Computed properties of LaY2Al9 (R-3m)

The starting structure is a calculated one from the Alexandria database (agm003537734).

Structure relaxed by r2SCAN in our DFT code. Relaxed separately: PBEsol (our DFT code).

Computing times, on virtual CPUs of a shared AMD EPYC server
Method | k-points | One run
r2SCAN (our DFT code) | 7×7×7 | 71 s on 1 CPU
PBEsol (our DFT code) | 7×7×7 | 34 s on 1 CPU
revTPSS (VASP) | 7×7×7 | not given
M06-SX (VASP) | 6×6×6 | not given
HSE06 (our DFT code) | 7×7×7 | 58 s on 8 CPUs
One run is the wall time to compute the 12-atom cell from scratch, at fixed geometry with those k-points, plus any analysis of its bands, orbitals and charges, which differs between methods. M06-SX (VASP) takes its exact exchange from every second k-point along each axis.

The resistivity is only the part that phonons cause in a perfect, ordered crystal, by the Boltzmann equation with harmonic phonons and no thermal expansion. In tests, half of 74 compounds measured 1.1 to 2 times r2SCAN's value, or 1.2 to 2.1 times PBEsol's, in part from their defects. A quarter measured more, carbides often several times as much, and a few about a third less than was computed. The mean over directions is the inverse of the mean conductivity, and is near a polycrystal's value.

The crystal is trigonal (R-3m). Its primitive cell in fractional coordinates:
a, b, c = 5.613, 5.613, 9.355 Å; α, β, γ = 90°, 107.46°, 120°
Al 0 0.5 0.5
Al 0.6715 0.3357 0.0072
Al 0.3285 0.6643 0.9928
Al 0.3354 0.4124 0.7477
Al 0.6646 0.5876 0.2523
Al 0.3354 0.923 0.7477
Al 0.6646 0.077 0.2523
Al 0.8248 0.4124 0.7477
Al 0.1752 0.5876 0.2523
Y 0.2829 0.1414 0.4243
Y 0.7171 0.8586 0.5757
La 0 0 0

Property | r2SCAN | PBEsol
Formation energy (eV/atom) | −0.454 | −0.420
Volume per atom (Å³) | 19.95 | 19.65
Resistivity from phonons at 300 K (mean over directions), in μΩ cm | 33.2 | 33.7
Bulk modulus (GPa) | n/a | 80

It has no band gap in r2SCAN, and the states at the Fermi level are mainly Al p and Y d. It has none in M06-SX or HSE06 either.

At 0 K, r2SCAN finds no imaginary vibration in a supercell of 96 atoms, though the machine-learned potential SevenNet-l3i5 finds it unstable, with imaginary vibration in a supercell of 48 atoms (down to 49i cm⁻¹).